Relaxed structures: SrMnBi2

In SrMnBi2, every Bi atom was replaced by P, In or Pb. Each began in the structure of SrMnBi2, and the atoms and the lattice relaxed within its symmetry.

SrMnBi2 (P4/nmm), spin-polarized, relaxed in PBE (CP2K):
{"group": "P4/nmm", "origin": 2, "cell": {"a": 4.62, "c": 11.757}, "sites": [["Bi", "2b", 0.25, 0.75, 0.5], ["Bi", "2c", 0.25, 0.25, 0.1464], ["Mn", "2a", 0.25, 0.75, 0], ["Sr", "2c", 0.25, 0.25, 0.7318]]}

SrMnP2 (P4/nmm), spin-polarized, not the ground state, unstable to distortion according to a learned potential, relaxed in PBE (CP2K):
{"group": "P4/nmm", "origin": 2, "cell": {"a": 3.885, "c": 11.026}, "sites": [["Mn", "2a", 0.25, 0.75, 0], ["P", "2b", 0.25, 0.75, 0.5], ["P", "2c", 0.25, 0.25, 0.1282], ["Sr", "2c", 0.25, 0.25, 0.72]]}

SrMnIn2 (P4/nmm), spin-polarized, unstable to distortion according to a learned potential, relaxed in PBE (CP2K):
{"group": "P4/nmm", "origin": 2, "cell": {"a": 4.47, "c": 11.923}, "sites": [["In", "2b", 0.25, 0.75, 0.5], ["In", "2c", 0.25, 0.25, 0.142], ["Mn", "2a", 0.25, 0.75, 0], ["Sr", "2c", 0.25, 0.25, 0.7537]]}

SrMnPb2 (P4/nmm), spin-polarized, relaxed in PBE (CP2K):
{"group": "P4/nmm", "origin": 2, "cell": {"a": 4.674, "c": 11.351}, "sites": [["Mn", "2a", 0.25, 0.75, 0], ["Pb", "2b", 0.25, 0.75, 0.5], ["Pb", "2c", 0.25, 0.25, 0.1461], ["Sr", "2c", 0.25, 0.25, 0.7573]]}

SrMnIn2 (P4/nmm), held on the lattice of SrMnBi2, spin-polarized, relaxed in PBEsol (VASP):
{"group": "P4/nmm", "origin": 2, "cell": {"a": 4.51, "c": 11.174}, "sites": [["In", "2b", 0.25, 0.75, 0.5], ["In", "2c", 0.25, 0.25, 0.1384], ["Mn", "2a", 0.25, 0.75, 0], ["Sr", "2c", 0.25, 0.25, 0.7609]]}

SrMnIn2 (P4/nmm), held on the lattice of SrMnBi2, spin-polarized, relaxed in PBE (CP2K):
{"group": "P4/nmm", "origin": 2, "cell": {"a": 4.625, "c": 11.737}, "sites": [["In", "2b", 0.25, 0.75, 0.5], ["In", "2c", 0.25, 0.25, 0.1386], ["Mn", "2a", 0.25, 0.75, 0], ["Sr", "2c", 0.25, 0.25, 0.7596]]}
